Relaxed structures: LaPd

The amount of Zr in LaPd was varied, by putting it in place of one La atom in cells of 32, 16 and 8 atoms. In each cell the atoms and the lattice relaxed.

LaPd (Pnma), relaxed in WC (Quantum ESPRESSO):
{"group": "Pnma", "cell": {"a": 7.394, "b": 4.637, "c": 5.756}, "sites": [["La", "4c", 0.1832, 0.25, 0.1421], ["Pd", "4c", 0.0429, 0.25, 0.651]]}

Zr substituting for La in LaPd (Pnma), 6.25% Zr, relaxed in r2SCAN (our DFT code):
32
Lattice="-7.4362 0 -5.8061 7.3457 0 -5.6912 -0.0452 -9.4491 -5.7487" pbc="T T T"
Pd 0.303 -8.268 -13.613
Pd -3.637 -8.268 -12.363
La -1.507 -5.975 -12.37
Pd 3.923 -8.268 -12.309
Zr -6.098 -8.268 -10.713
La 1.265 -3.623 -10.671
La 1.296 -8.268 -10.62
Pd -4.331 -5.998 -10.646
Pd 3.328 -5.905 -10.574
Pd -0.167 -1.094 -9.626
La -2.458 -8.268 -9.469
Pd -0.421 -5.952 -9.51
La -2.393 -3.55 -9.467
La 5.062 -8.268 -9.449
La 4.998 -3.537 -9.41
La -5.121 -5.931 -7.855
Pd -7.176 -3.592 -7.818
Pd 0.215 -3.495 -7.761
La -5.153 -1.18 -7.782
La 2.27 -1.156 -7.798
La 2.238 -5.907 -7.724
Pd 0.351 -8.268 -7.533
La -1.348 -5.933 -6.559
Pd 3.978 -3.58 -6.57
Pd -3.413 -3.507 -6.628
La -1.462 -1.112 -6.621
La 6.043 -1.154 -6.502
La 1.31 -3.464 -4.922
Pd -4.286 -1.089 -4.897
Pd 3.373 -1.182 -4.825
Pd -0.122 -5.993 -3.877
Pd -0.376 -1.135 -3.761

Zr substituting for La in LaPd (Pnma), 6.25% Zr, relaxed in PBEsol (our DFT code):
32
Lattice="-7.3072 0 -5.7453 7.2164 0 -5.6292 -0.0454 -9.3133 -5.6872" pbc="T T T"
Pd 0.314 -8.149 -13.466
Pd -3.602 -8.149 -12.227
Pd 3.842 -8.149 -12.167
La -1.474 -5.905 -12.229
Zr -6 -8.149 -10.606
La 1.221 -3.579 -10.574
La 1.263 -8.149 -10.518
Pd -4.261 -5.89 -10.546
Pd 3.271 -5.817 -10.469
Pd -0.154 -1.086 -9.507
La -2.435 -8.149 -9.358
Pd -0.417 -5.872 -9.391
La -2.362 -3.5 -9.365
La 4.956 -8.149 -9.327
La 4.9 -3.485 -9.307
La -5.01 -5.827 -7.771
La 2.206 -5.802 -7.659
Pd -7.074 -3.543 -7.748
Pd 0.188 -3.442 -7.69
La -5.056 -1.183 -7.717
La 2.251 -1.158 -7.713
Pd 0.353 -8.149 -7.483
La -1.312 -5.859 -6.477
Pd -3.337 -3.455 -6.546
Pd 3.924 -3.53 -6.487
La -1.429 -1.08 -6.542
La 5.949 -1.126 -6.419
La 1.267 -3.406 -4.886
Pd -4.216 -1.094 -4.859
Pd 3.317 -1.167 -4.782
Pd -0.109 -5.899 -3.82
Pd -0.371 -1.113 -3.704

Zr substituting for La in LaPd (Pnma), 6.25% Zr, relaxed in HSE06 (our DFT code):
32
Lattice="-7.3897 0 -5.7805 7.3024 0 -5.6694 -0.0436 -9.6 -5.725" pbc="T T T"
Pd 0.301 -8.4 -13.574
Pd -3.633 -8.4 -12.3
Pd 3.889 -8.4 -12.258
La -1.499 -6.074 -12.321
Zr -6.045 -8.4 -10.661
La 1.3 -8.4 -10.576
Pd -4.301 -6.096 -10.612
La 1.263 -3.68 -10.626
Pd 3.32 -6.002 -10.538
Pd -0.136 -1.108 -9.588
Pd -0.402 -6.042 -9.462
La -2.437 -8.4 -9.428
La 5.04 -8.4 -9.42
La -2.378 -3.604 -9.425
La 4.968 -3.596 -9.369
La -5.091 -6.027 -7.824
Pd -7.147 -3.65 -7.787
La 2.255 -1.173 -7.768
La 2.216 -6.012 -7.689
Pd 0.199 -3.55 -7.731
La -5.13 -1.188 -7.744
Pd 0.331 -8.4 -7.503
Pd -3.401 -3.559 -6.592
La -1.456 -1.126 -6.596
La -1.339 -6.026 -6.527
Pd 3.945 -3.641 -6.536
La 6.007 -1.174 -6.472
La 1.307 -3.52 -4.901
Pd -4.257 -1.104 -4.887
Pd 3.363 -1.198 -4.813
Pd -0.092 -6.092 -3.863
Pd -0.359 -1.158 -3.737

Zr substituting for La in LaPd (Pnma), 12.5% Zr, relaxed in r2SCAN (our DFT code):
16
Lattice="0.0915 4.7408 5.6955 0.0915 -4.7408 5.6955 7.3082 -4.7408 0.1158" pbc="T T T"
Pd 7.211 -5.832 1.971
La 5.115 -3.556 2.082
Pd 0.415 1.185 3.602
La 2.335 -1.169 3.74
Pd 3.928 -3.556 4.919
La 6.055 -5.927 4.966
La 6.055 -1.184 4.966
Pd 4.033 1.185 4.959
Zr 1.459 -3.556 6.517
Pd 3.256 -5.811 6.635
Pd 3.256 -1.3 6.635
La 1.452 1.185 6.577
Pd 7.302 -6.02 7.666
La 5.095 -3.556 7.794
La 2.426 -1.202 9.436
Pd 0.534 1.185 9.589

Zr substituting for La in LaPd (Pnma), 12.5% Zr, relaxed in PBEsol (our DFT code):
16
Lattice="0.089 4.6713 5.6434 0.089 -4.6713 5.6434 7.1805 -4.6713 0.1136" pbc="T T T"
Pd 7.086 -5.756 1.97
La 5.001 -3.503 2.074
Pd 0.404 1.168 3.569
La 2.31 -1.152 3.696
La 5.96 -5.841 4.931
Pd 3.86 -3.503 4.887
La 5.96 -1.166 4.931
Pd 3.963 1.168 4.921
Zr 1.421 -3.503 6.45
La 1.411 1.168 6.496
Pd 3.199 -5.74 6.562
Pd 3.199 -1.267 6.562
Pd 7.175 -5.922 7.614
La 5.004 -3.503 7.731
La 2.399 -1.184 9.339
Pd 0.517 1.168 9.471

Zr substituting for La in LaPd (Pnma), 12.5% Zr, relaxed in HSE06 (our DFT code):
16
Lattice="0.0953 4.8175 5.667 0.0953 -4.8175 5.667 7.2639 -4.8175 0.1208" pbc="T T T"
Pd 7.196 -5.921 1.966
La 5.104 -3.613 2.067
Pd 0.417 1.204 3.575
La 2.315 -1.202 3.722
Pd 3.895 -3.613 4.906
Pd 4.002 1.204 4.943
La 6.021 -6.011 4.951
La 6.021 -1.216 4.951
Zr 1.465 -3.613 6.489
La 1.456 1.204 6.549
Pd 3.239 -5.905 6.591
Pd 3.239 -1.322 6.591
Pd 7.291 -6.123 7.633
La 5.053 -3.613 7.774
La 2.411 -1.207 9.389
Pd 0.511 1.204 9.542

Zr substituting for La in LaPd (Pnma), 25% Zr, relaxed in r2SCAN (our DFT code):
8
Lattice="0 4.7113 0 0.1522 0 5.6164 7.1915 0 0.1923" pbc="T T T"
Zr 1.324 1.178 0.823
Pd 2.974 3.533 0.924
Pd 0.058 3.533 1.778
La 5.024 1.178 2.136
Pd 0.485 1.178 3.674
La 2.336 3.533 3.707
Pd 3.926 1.178 4.994
La 6.056 3.533 5.006

Zr substituting for La in LaPd (Pnma), 25% Zr, relaxed in PBEsol (our DFT code):
8
Lattice="0 4.6485 0 0.1479 0 5.5672 7.071 0 0.1884" pbc="T T T"
Zr 1.291 1.162 0.805
Pd 2.927 3.486 0.906
Pd 0.049 3.486 1.783
La 4.925 1.162 2.123
Pd 0.472 1.162 3.634
La 2.315 3.486 3.666
Pd 3.864 1.162 4.95
La 5.96 3.486 4.967

Zr substituting for La in LaPd (Pnma), 25% Zr, relaxed in WC (Quantum ESPRESSO):
8
Lattice="0 4.6484 0 0.1487 0 5.5915 7.1004 0 0.1894" pbc="T T T"
Zr 1.296 1.162 0.807
Pd 2.942 3.486 0.911
Pd 7.146 3.486 1.983
La 4.944 1.162 2.133
Pd 0.475 1.162 3.65
La 2.329 3.486 3.682
Pd 3.881 1.162 4.971
La 5.982 3.486 4.987

Zr substituting for La in LaPd (Pnma), 25% Zr, relaxed in HSE06 (our DFT code):
8
Lattice="0 4.7598 0 0.1475 0 5.5904 7.1744 0 0.1859" pbc="T T T"
Zr 1.329 1.19 0.823
Pd 2.961 3.57 0.903
Pd 0.077 3.57 1.768
La 5.011 1.19 2.131
Pd 0.467 1.19 3.64
La 2.315 3.57 3.688
Pd 3.907 1.19 4.978
La 6.046 3.57 4.99
